Relaxed structures: Zr2C

Films of Zr2C were cut with (11-20) or (10-11) faces. Each has the bulk's composition, and bare surfaces. The in-plane lattice was held at the bulk's, and all atoms relaxed.

The (10-11) surface of Zr2C (R-3m), 11.3 Å film, relaxed in r2SCAN:
12
Lattice="3.3391 -0.0001 0 -1.6695 5.472 0 0 0 22.8831" pbc="T T F"
Zr 0 0.727 6.569
C 0 4.858 7.105
Zr 1.67 3.508 7.923
Zr 1.67 0.382 9.263
C 1.67 4.44 10.024
Zr 0 3.055 10.762
Zr 1.67 5.342 12.121
C 0 3.958 12.86
Zr 1.67 2.543 13.62
Zr 0 4.889 14.96
C 1.67 3.539 15.779
Zr 0 2.198 16.314

The (10-11) surface of Zr2C (R-3m), 11.3 Å film, relaxed in PBEsol:
12
Lattice="3.3028 -0.0001 0 -1.6513 5.4125 0 0 0 22.8831" pbc="T T F"
Zr 0 0.739 6.618
C 0 4.813 7.158
Zr 1.652 3.47 7.963
Zr 1.652 0.39 9.296
C 1.652 4.394 10.037
Zr 0 3.011 10.769
Zr 1.652 5.295 12.114
C 0 3.912 12.846
Zr 1.652 2.504 13.587
Zr 0 4.835 14.92
C 1.652 3.493 15.725
Zr 0 2.154 16.266
